Relaxed structures: CeTe3

Sheets with different numbers of (010) layers were taken from layered CeTe3, stacked as in the bulk. Each sheet stands free in vacuum, and its atoms and in-plane lattice relaxed.

CeTe3 (Cmcm), spin-polarized, relaxed in PBE+D3(BJ) (GPAW):
{"group": "Cmcm", "cell": {"a": 4.351, "b": 24.967, "c": 4.359}, "sites": [["Ce", "4c", 0, 0.1669, 0.75], ["Te", "4c", 0, 0.0695, 0.25], ["Te", "4c", 0, 0.2968, 0.75], ["Te", "4c", 0, 0.4302, 0.25]]}

A sheet of CeTe3 (Cmcm), 2 layers, spin-polarized, relaxed in PBE+D3(BJ) (GPAW):
16
Lattice="4.3528 0 0 0 4.3582 0 0 0 34.4957" pbc="T T F"
Te 4.008 1.09 6.469
Te 1.832 3.269 6.468
Ce 4.008 3.269 8.919
Te 1.832 1.09 9.822
Te 4.008 3.269 12.166
Ce 1.832 1.09 13.076
Te 4.008 1.09 15.505
Te 1.832 3.269 15.511
Te 1.832 1.09 18.985
Te 4.008 3.269 18.991
Ce 1.832 3.269 21.42
Te 4.008 1.09 22.33
Te 1.832 3.269 24.673
Ce 4.008 1.09 25.577
Te 1.832 1.09 28.027
Te 4.008 3.269 28.027
